Relaxed structures: TaS2

Sheets with different numbers of (0001) layers were taken from layered TaS2, stacked as in the bulk. Each sheet stands free in vacuum, and its atoms and in-plane lattice relaxed.

A sheet of TaS2 (P-3m1), 5 layers, relaxed in PBE+D3(BJ) (VASP):
15
Lattice="3.3307 0 0 -1.6653 2.8845 0 0 0 39.1916" pbc="T T F"
S 0 1.923 6.463
Ta 0 0 8.015
S 1.665 0.961 9.556
S 0 1.923 12.262
Ta 0 0 13.806
S 1.665 0.961 15.35
S 0 1.923 18.052
Ta 0 0 19.596
S 1.665 0.961 21.14
S 0 1.923 23.841
Ta 0 0 25.385
S 1.665 0.961 26.93
S 0 1.923 29.636
Ta 0 0 31.177
S 1.665 0.961 32.729
